Relaxed structures: Hf2ZrS2Se4

In Hf2ZrS2Se4, one S atom in 6 was replaced by As or Br. All runs used one cell of 27 atoms, in which the atoms and the lattice relaxed.

Hf2ZrS2Se4 (Cm), relaxed in r2SCAN+D3(BJ):
{"group": "Cm", "cell": {"a": 6.454, "b": 11.184, "c": 6.148, "beta": 90.12}, "sites": [["Hf", "4b", 0.1646, 0.1685, 0.0074], ["S", "4b", 0.3356, 0.3314, 0.2329], ["Se", "2a", 0.0035, 0, 0.7497], ["Se", "2a", 0.3305, 0, 0.2611], ["Se", "4b", 0.4979, 0.1665, 0.7493], ["Zr", "2a", 0.1696, 0.5, 0.01]]}

Hf2ZrS2Se4 (Cm), relaxed in rVV10:
{"group": "Cm", "cell": {"a": 6.522, "b": 11.303, "c": 6.139, "beta": 90.14}, "sites": [["Hf", "4b", 0.1644, 0.1686, 0.0082], ["S", "4b", 0.3356, 0.3316, 0.2365], ["Se", "2a", 0.0032, 0, 0.7448], ["Se", "2a", 0.3311, 0, 0.2666], ["Se", "4b", 0.4981, 0.1663, 0.7442], ["Zr", "2a", 0.1697, 0.5, 0.011]]}

Hf2ZrS2Se4 (Cm), relaxed in r2SCAN+rVV10:
{"group": "Cm", "cell": {"a": 6.456, "b": 11.188, "c": 6.156, "beta": 90.12}, "sites": [["Hf", "4b", 0.1646, 0.1685, 0.0074], ["S", "4b", 0.3356, 0.3314, 0.233], ["Se", "2a", 0.0035, 0, 0.7497], ["Se", "2a", 0.3305, 0, 0.2611], ["Se", "4b", 0.4979, 0.1665, 0.7493], ["Zr", "2a", 0.1696, 0.5, 0.0099]]}

As substituting for S in Hf2ZrS2Se4 (Cm), 1 in 6, spin-polarized, relaxed in r2SCAN+D3(BJ):
27
Lattice="3.2089 -5.6134 6.0714 3.2098 5.5743 6.0342 -6.4739 -0.0203 6.0823" pbc="T T T"
Se -0.023 0 1.537
Se -2.131 -0.02 4.475
S 1.043 -1.909 4.641
S 1.036 1.85 4.627
Hf 2.145 -3.724 6.03
Hf -1.078 -1.908 6.032
Zr -4.353 -0.035 6.002
Zr 2.11 -0.018 6.005
Hf -1.08 1.862 6.023
Hf 2.146 3.689 5.995
Se -0.003 -3.745 7.631
Se -3.234 -1.877 7.616
Se 3.223 -1.879 7.613
Se -0.038 -0.017 7.616
Se 3.227 1.848 7.587
Se -3.222 1.858 7.628
Se -0.009 3.716 7.609
Se -2.176 -0.057 10.535
Se 4.27 -0.03 10.518
As -2.199 3.671 10.487
S -2.214 -3.734 10.72
S 1.022 -1.932 10.714
S 1.041 1.841 10.693
Hf -1.105 -1.929 12.098
Zr 2.095 -0.037 12.068
Hf -1.099 1.846 12.074
Se -0.057 -0.043 13.681

As substituting for S in Hf2ZrS2Se4 (Cm), 1 in 6, spin-polarized, relaxed in rVV10:
27
Lattice="3.2465 -5.676 6.0909 3.2471 5.6331 6.0506 -6.541 -0.022 6.0958" pbc="T T T"
Se -0.023 0.001 1.568
Se -2.154 -0.023 4.459
S 1.059 -1.929 4.64
S 1.053 1.866 4.624
Hf 2.173 -3.763 6.044
Hf -1.085 -1.933 6.045
Zr -4.401 -0.04 6.013
Zr 2.134 -0.019 6.02
Hf -1.088 1.881 6.031
Hf 2.174 3.725 6.008
Se 3.263 1.863 7.637
Se -0.003 -3.79 7.679
Se -3.267 -1.895 7.663
Se 3.26 -1.899 7.662
Se -0.036 -0.018 7.661
Se -3.254 1.875 7.671
Se -0.009 3.758 7.653
Se -2.197 -0.06 10.537
Se 4.321 -0.034 10.522
As -2.216 3.709 10.481
S -2.231 -3.781 10.734
S 1.041 -1.954 10.727
S 1.059 1.856 10.706
Hf -1.11 -1.955 12.124
Zr 2.123 -0.04 12.094
Hf -1.104 1.866 12.104
Se -0.051 -0.047 13.742

As substituting for S in Hf2ZrS2Se4 (Cm), 1 in 6, spin-polarized, relaxed in r2SCAN+rVV10:
27
Lattice="3.2143 -5.6146 6.0782 3.2144 5.5791 6.0447 -6.4739 -0.0179 6.0857" pbc="T T T"
Se -0.024 0 1.538
Se -2.128 -0.018 4.479
S 1.047 -1.908 4.646
S 1.04 1.853 4.634
Hf 2.15 -3.724 6.036
Hf -1.075 -1.907 6.038
Zr -4.352 -0.033 6.007
Zr 2.114 -0.016 6.013
Hf -1.078 1.865 6.031
Hf 2.15 3.693 6.003
Se 0 -3.745 7.639
Se -3.232 -1.876 7.622
Se 3.227 -1.879 7.624
Se -0.036 -0.015 7.624
Se -3.221 1.86 7.635
Se 3.232 1.851 7.598
Se -0.006 3.72 7.619
Se -2.17 -0.053 10.547
Se 4.28 -0.025 10.532
As -2.194 3.677 10.499
S -2.208 -3.732 10.73
S 1.031 -1.929 10.726
S 1.05 1.846 10.705
Hf -1.098 -1.926 12.111
Zr 2.102 -0.033 12.083
Hf -1.093 1.851 12.087
Se -0.051 -0.038 13.697

Br substituting for S in Hf2ZrS2Se4 (Cm), 1 in 6, relaxed in r2SCAN+D3(BJ):
27
Lattice="3.2176 -5.5816 6.1991 3.22 5.5829 6.1991 -6.4483 -0.0014 6.2046" pbc="T T T"
Se -0.019 -0.02 1.536
Se -2.153 -0.008 4.592
S 1.058 -1.88 4.764
S 1.066 1.895 4.761
Hf -1.059 1.871 6.11
Hf 2.149 -3.695 6.166
Hf -1.057 -1.884 6.168
Zr 2.119 -0.009 6.163
Zr -4.257 0.105 6.247
Hf 2.034 3.706 6.242
Se -3.231 -1.868 7.742
Se 3.243 -1.861 7.745
Se -0.035 0.009 7.748
Se 3.245 1.885 7.733
Se 0.003 -3.731 7.752
Se -3.191 1.901 7.772
Se -0.031 3.714 7.769
Se -2.131 0.017 10.79
Se 4.324 -0.011 10.787
Br -2.167 3.7 10.763
S 1.054 -1.884 10.934
S -2.164 -3.714 10.967
S 1.04 1.889 10.962
Hf -1.078 -1.879 12.307
Zr 2.127 0.014 12.3
Hf -1.005 1.772 12.441
Se -0.013 -0.035 13.972

Br substituting for S in Hf2ZrS2Se4 (Cm), 1 in 6, relaxed in rVV10:
27
Lattice="3.2544 -5.6427 6.1938 3.2549 5.644 6.1949 -6.5188 0.0003 6.1992" pbc="T T T"
Se -0.017 -0.02 1.567
Se -2.181 -0.01 4.554
S 1.071 -1.898 4.74
S 1.081 1.912 4.735
Hf -1.066 1.89 6.09
Hf 2.174 -3.732 6.159
Hf -1.065 -1.904 6.162
Zr 2.141 -0.012 6.157
Zr -4.3 0.113 6.247
Hf 2.051 3.745 6.245
Se 0.003 -3.774 7.775
Se -3.268 -1.883 7.767
Se 3.28 -1.879 7.77
Se -0.034 0.011 7.772
Se -3.227 1.925 7.792
Se 3.281 1.905 7.761
Se -0.039 3.756 7.791
Se -2.159 0.022 10.747
Se 4.373 -0.011 10.745
Br -2.189 3.745 10.73
S -2.187 -3.756 10.935
S 1.068 -1.901 10.902
S 1.053 1.91 10.932
Hf -1.092 -1.899 12.281
Zr 2.153 0.019 12.276
Hf -1.012 1.787 12.438
Se -0.007 -0.039 13.988

Br substituting for S in Hf2ZrS2Se4 (Cm), 1 in 6, relaxed in r2SCAN+rVV10:
27
Lattice="3.22 -5.5823 6.2031 3.2195 5.5857 6.2065 -6.4497 0.0021 6.2101" pbc="T T T"
Se -0.019 -0.02 1.539
Se -2.153 -0.006 4.595
S 1.059 -1.88 4.767
S 1.066 1.897 4.763
Hf -1.059 1.873 6.116
Hf 2.152 -3.694 6.172
Hf -1.056 -1.881 6.175
Zr 2.12 -0.008 6.168
Hf 2.033 3.708 6.248
Zr -4.258 0.108 6.253
Se 3.246 1.888 7.742
Se 0.004 -3.731 7.758
Se -3.233 -1.866 7.75
Se 3.244 -1.861 7.754
Se -0.035 0.011 7.756
Se -3.193 1.905 7.779
Se -0.033 3.717 7.778
Se -2.131 0.022 10.798
Se 4.327 -0.008 10.795
Br -2.168 3.706 10.774
S 1.054 -1.881 10.944
S -2.163 -3.712 10.974
S 1.04 1.892 10.971
Hf -1.08 -1.876 12.319
Zr 2.128 0.017 12.31
Hf -1.007 1.777 12.454
Se -0.011 -0.032 13.983
